Relaxed structures: CdHg5Te6

In CdHg5Te6, one Hg atom in 10 (site 3 of 5) was replaced by Cu, Zn or Au. All runs used one cell of 24 atoms, in which the atoms and the lattice relaxed.

CdHg5Te6 (P1), relaxed in r2SCAN+D3(BJ)-ATM:
24
Lattice="2.6693 -4.6241 -7.5563 -2.6688 -4.6254 7.5572 -9.3427 2.3136 -7.5573" pbc="T T T"
Te -7.555 -2.31 -9.759
Cd -4.89 -2.311 -8.811
Te -4.452 -4.623 -7.244
Hg -1.778 -4.626 -6.298
Te -8.901 -4.623 -5.984
Te -8.901 0.001 -5.984
Hg -6.234 -4.624 -5.037
Hg -6.234 0.001 -5.038
Te -1.333 -2.313 -4.722
Hg 1.334 -2.311 -3.778
Te -5.787 -6.936 -3.459
Te -5.787 -2.312 -3.459
Hg -3.114 -6.937 -2.521
Hg -3.114 -2.312 -2.521
Te -10.224 -2.311 -2.202
Cd -7.559 -2.312 -1.254
Te -2.668 -4.624 -0.944
Te -2.668 0.001 -0.945
Hg 0.001 -4.625 -0.004
Te -7.122 -4.624 0.313
Hg -4.447 -4.627 1.259
Te -4.002 -2.314 2.835
Hg -1.335 -2.312 3.779
Hg -2.668 -4.626 7.553

Cu substituting for Hg (site 3 of 5) in CdHg5Te6 (P1), 1 in 10, relaxed in r2SCAN:
24
Lattice="2.6454 -4.5488 -7.4924 -2.6633 -4.6087 7.5227 -9.3107 2.296 -7.524" pbc="T T T"
Te -7.519 -2.252 -9.683
Cd -4.833 -2.314 -8.758
Te -0.056 -4.537 -8.439
Hg -9.292 -2.365 -7.462
Te -4.606 -4.563 -7.053
Hg -1.914 -4.571 -6.28
Te -8.844 0.017 -5.966
Te -8.631 -4.581 -5.854
Cu -6.202 -4.574 -4.993
Hg -6.186 -0.011 -4.902
Te -1.34 -6.837 -4.661
Te -1.305 -2.285 -4.691
Hg -10.59 -4.59 -3.826
Hg -10.617 -0.002 -3.772
Te -5.839 -6.695 -3.532
Te -5.807 -2.462 -3.534
Hg -3.223 -6.86 -2.532
Hg -3.166 -2.302 -2.538
Te -10.194 -2.301 -2.179
Cd -7.504 -2.274 -1.254
Te -2.633 -4.587 -0.918
Hg -0.054 -9.083 0.052
Te -7.112 -4.591 0.337
Hg -4.448 -4.588 1.257

Cu substituting for Hg (site 3 of 5) in CdHg5Te6 (P1), 1 in 10, relaxed in PBEsol:
24
Lattice="2.6304 -4.5134 -7.4216 -2.6512 -4.5691 7.4483 -9.2067 2.2715 -7.4307" pbc="T T T"
Te -7.433 -2.243 -9.574
Cd -4.771 -2.302 -8.664
Te -0.04 -4.503 -8.352
Hg -9.185 -2.346 -7.373
Te -4.558 -4.528 -6.968
Hg -1.877 -4.53 -6.214
Te -8.754 0.01 -5.887
Te -8.534 -4.548 -5.779
Cu -6.131 -4.542 -4.93
Hg -6.12 -0.011 -4.853
Te -1.33 -6.785 -4.617
Te -1.287 -2.269 -4.636
Hg -10.476 -4.555 -3.766
Hg -10.516 -0.011 -3.713
Te -5.784 -6.642 -3.493
Te -5.747 -2.446 -3.498
Hg -3.182 -6.806 -2.499
Hg -3.129 -2.284 -2.501
Te -10.09 -2.288 -2.138
Cd -7.421 -2.249 -1.235
Te -2.611 -4.553 -0.904
Hg -0.047 -9.012 0.051
Te -7.054 -4.554 0.336
Hg -4.412 -4.558 1.249

Cu substituting for Hg (site 3 of 5) in CdHg5Te6 (P1), 1 in 10, relaxed in r2SCAN+D3(BJ)-ATM:
24
Lattice="2.6334 -4.5286 -7.4562 -2.6524 -4.5851 7.484 -9.2645 2.282 -7.4839" pbc="T T T"
Te -7.481 -2.244 -9.633
Cd -4.806 -2.305 -8.713
Te -0.056 -4.518 -8.398
Hg -9.247 -2.357 -7.423
Te -4.586 -4.543 -7.018
Hg -1.906 -4.552 -6.249
Te -8.798 0.015 -5.937
Te -8.588 -4.563 -5.824
Cu -6.171 -4.556 -4.969
Hg -6.155 -0.013 -4.87
Te -1.3 -2.276 -4.668
Te -1.33 -6.805 -4.637
Hg -10.54 -4.57 -3.81
Hg -10.558 -0.005 -3.75
Te -5.813 -6.663 -3.515
Te -5.778 -2.455 -3.517
Hg -3.207 -6.828 -2.522
Hg -3.15 -2.292 -2.524
Te -10.145 -2.295 -2.165
Cd -7.465 -2.262 -1.249
Te -2.621 -4.568 -0.913
Hg -0.059 -9.036 0.048
Te -7.084 -4.569 0.336
Hg -4.431 -4.564 1.25

Zn substituting for Hg (site 3 of 5) in CdHg5Te6 (P1), 1 in 10, relaxed in r2SCAN:
24
Lattice="2.668 -4.6156 -7.5462 -2.6667 -4.622 7.5506 -9.3329 2.3144 -7.5483" pbc="T T T"
Te -7.541 -2.303 -9.743
Cd -4.873 -2.312 -8.8
Te -0.045 -4.604 -8.502
Hg -9.291 -2.334 -7.512
Te -4.551 -4.613 -7.143
Hg -1.834 -4.616 -6.289
Te -8.898 0.017 -5.977
Te -8.732 -4.624 -5.922
Zn -6.209 -4.614 -5.026
Hg -6.223 -0.004 -5.02
Te -1.339 -6.923 -4.713
Te -1.295 -2.312 -4.716
Hg -10.61 -4.612 -3.789
Te -5.826 -6.821 -3.531
Te -5.802 -2.412 -3.524
Hg -3.163 -6.906 -2.541
Hg -3.115 -2.331 -2.534
Te -10.223 -2.303 -2.187
Cd -7.543 -2.3 -1.257
Te -2.63 -4.629 -0.929
Hg -0.035 -9.206 0.009
Te -7.102 -4.616 0.317
Hg -4.428 -4.625 1.26
Hg -1.337 -2.313 3.777

Zn substituting for Hg (site 3 of 5) in CdHg5Te6 (P1), 1 in 10, relaxed in PBEsol:
24
Lattice="2.6435 -4.5734 -7.4766 -2.641 -4.5758 7.4789 -9.2411 2.2917 -7.4757" pbc="T T T"
Te -7.465 -2.283 -9.651
Cd -4.822 -2.292 -8.719
Te -0.038 -4.562 -8.419
Hg -9.202 -2.313 -7.445
Te -4.503 -4.571 -7.079
Hg -1.813 -4.57 -6.231
Te -8.649 -4.58 -5.868
Te -8.811 0.013 -5.919
Zn -6.147 -4.57 -4.977
Hg -6.162 -0.002 -4.975
Te -1.326 -6.856 -4.669
Te -1.284 -2.29 -4.67
Hg -10.506 -4.569 -3.754
Hg 1.317 -6.862 -3.735
Te -5.766 -6.76 -3.497
Te -5.744 -2.384 -3.491
Hg -3.129 -6.842 -2.515
Hg -3.088 -2.303 -2.507
Te -10.121 -2.281 -2.168
Cd -7.467 -2.276 -1.247
Te -2.607 -4.582 -0.921
Hg -0.025 -9.122 0.007
Te -7.034 -4.571 0.311
Hg -4.387 -4.579 1.248

Zn substituting for Hg (site 3 of 5) in CdHg5Te6 (P1), 1 in 10, relaxed in r2SCAN+D3(BJ)-ATM:
24
Lattice="2.6564 -4.5949 -7.5098 -2.6535 -4.5983 7.5129 -9.2884 2.3039 -7.5105" pbc="T T T"
Te -7.503 -2.292 -9.695
Cd -4.847 -2.303 -8.758
Te -0.047 -4.582 -8.461
Hg -9.245 -2.325 -7.474
Te -4.529 -4.592 -7.108
Hg -1.826 -4.593 -6.256
Te -8.687 -4.603 -5.894
Te -8.855 0.018 -5.949
Zn -6.177 -4.592 -5.001
Hg -6.193 -0.004 -4.994
Te -1.33 -6.889 -4.689
Te -1.287 -2.301 -4.692
Hg -10.555 -4.588 -3.773
Te -5.798 -6.787 -3.516
Te -5.773 -2.401 -3.508
Hg -3.149 -6.87 -2.53
Hg -3.1 -2.318 -2.521
Te -10.173 -2.291 -2.175
Cd -7.504 -2.287 -1.252
Te -2.616 -4.605 -0.924
Hg -0.039 -9.162 0.005
Te -7.068 -4.593 0.315
Hg -4.407 -4.6 1.253
Hg -1.329 -2.301 3.759

Zn substituting for Hg (site 3 of 5) in CdHg5Te6 (P1), 1 in 10, relaxed in r2SCANh:
24
Lattice="2.6523 -4.5923 -7.5099 -2.6568 -4.5991 7.5125 -9.2766 2.2955 -7.5072" pbc="T T T"
Te -7.501 -2.301 -9.695
Cd -4.843 -2.307 -8.752
Te -0.059 -4.583 -8.464
Hg 2.604 -4.568 -7.516
Hg -9.227 -2.321 -7.468
Te -4.523 -4.595 -7.106
Hg -1.822 -4.592 -6.249
Te -8.698 -4.611 -5.899
Te -8.842 0.014 -5.942
Zn -6.179 -4.597 -5.003
Hg -6.167 -0.009 -4.989
Te -1.34 -6.891 -4.694
Te -1.29 -2.301 -4.691
Hg -10.545 -4.594 -3.761
Te -5.797 -6.794 -3.511
Te -5.773 -2.405 -3.505
Hg -3.143 -6.867 -2.53
Hg -3.093 -2.324 -2.523
Te -10.169 -2.297 -2.172
Cd -7.497 -2.291 -1.244
Te -2.621 -4.606 -0.926
Te -7.066 -4.599 0.315
Hg -4.401 -4.606 1.254
Hg -1.335 -2.303 3.755

Au substituting for Hg (site 3 of 5) in CdHg5Te6 (P1), 1 in 10, relaxed in r2SCAN:
24
Lattice="2.6603 -4.583 -7.53 -2.6832 -4.6357 7.5541 -9.3726 2.3013 -7.5577" pbc="T T T"
Hg -8.032 -4.592 -11.314
Te -7.575 -2.282 -9.733
Cd -4.888 -2.319 -8.796
Te -0.016 -4.581 -8.473
Hg -9.394 -6.881 -7.522
Te -4.557 -4.6 -7.154
Hg -1.874 -4.607 -6.316
Te -8.908 -0.008 -5.991
Te -8.825 -4.615 -5.928
Au -6.276 -4.602 -5.008
Hg -6.244 -0.006 -4.97
Te -1.346 -6.888 -4.69
Te -1.345 -2.305 -4.714
Te -5.844 -6.831 -3.493
Te -5.822 -2.39 -3.495
Hg -3.198 -6.927 -2.528
Hg -3.169 -2.302 -2.528
Te -10.257 -2.329 -2.203
Cd -7.576 -2.306 -1.254
Te -2.683 -4.616 -0.937
Hg -0.017 -4.662 0.021
Te -7.157 -4.625 0.332
Hg -4.476 -4.617 1.271
Hg -1.343 -6.935 3.735

Au substituting for Hg (site 3 of 5) in CdHg5Te6 (P1), 1 in 10, relaxed in PBEsol:
24
Lattice="2.6395 -4.5429 -7.4605 -2.6614 -4.5913 7.4824 -9.2706 2.2793 -7.4767" pbc="T T T"
Te -7.492 -2.266 -9.635
Cd -4.83 -2.302 -8.711
Te -0.009 -4.541 -8.39
Hg -9.281 -2.334 -7.456
Hg -9.289 -6.82 -7.444
Te -4.505 -4.559 -7.08
Hg -1.842 -4.563 -6.25
Te -8.729 -4.573 -5.863
Te -8.813 -0.007 -5.923
Au -6.2 -4.564 -4.961
Hg -6.174 -0.007 -4.917
Te -1.33 -2.284 -4.665
Te -1.335 -6.83 -4.647
Hg -10.585 -0.012 -3.741
Te -5.782 -6.768 -3.457
Te -5.762 -2.372 -3.46
Hg -3.159 -6.861 -2.497
Hg -3.133 -2.28 -2.499
Te -10.149 -2.307 -2.172
Cd -7.492 -2.28 -1.239
Te -2.655 -4.572 -0.925
Te -7.092 -4.583 0.33
Hg -4.438 -4.578 1.255
Hg -1.329 -6.869 3.702

Au substituting for Hg (site 3 of 5) in CdHg5Te6 (P1), 1 in 10, relaxed in r2SCAN+D3(BJ)-ATM:
24
Lattice="2.6498 -4.5623 -7.4943 -2.673 -4.6136 7.5174 -9.3254 2.2894 -7.5175" pbc="T T T"
Te -7.536 -2.273 -9.684
Cd -4.862 -2.309 -8.751
Te -0.011 -4.559 -8.429
Hg -9.343 -6.85 -7.483
Te -4.534 -4.58 -7.12
Hg -1.864 -4.588 -6.285
Te -8.862 -0.009 -5.961
Te -8.782 -4.594 -5.897
Au -6.241 -4.581 -4.981
Hg -6.213 -0.008 -4.939
Te -1.338 -6.857 -4.667
Te -1.341 -2.296 -4.692
Hg -10.638 -0.009 -3.764
Te -5.816 -6.8 -3.473
Te -5.793 -2.379 -3.473
Hg -3.181 -6.896 -2.514
Hg -3.15 -2.289 -2.512
Te -10.207 -2.321 -2.192
Cd -7.54 -2.296 -1.246
Te -2.671 -4.595 -0.932
Hg -0.017 -4.64 0.019
Te -7.128 -4.604 0.333
Hg -4.459 -4.595 1.263
Hg -1.341 -6.904 3.713
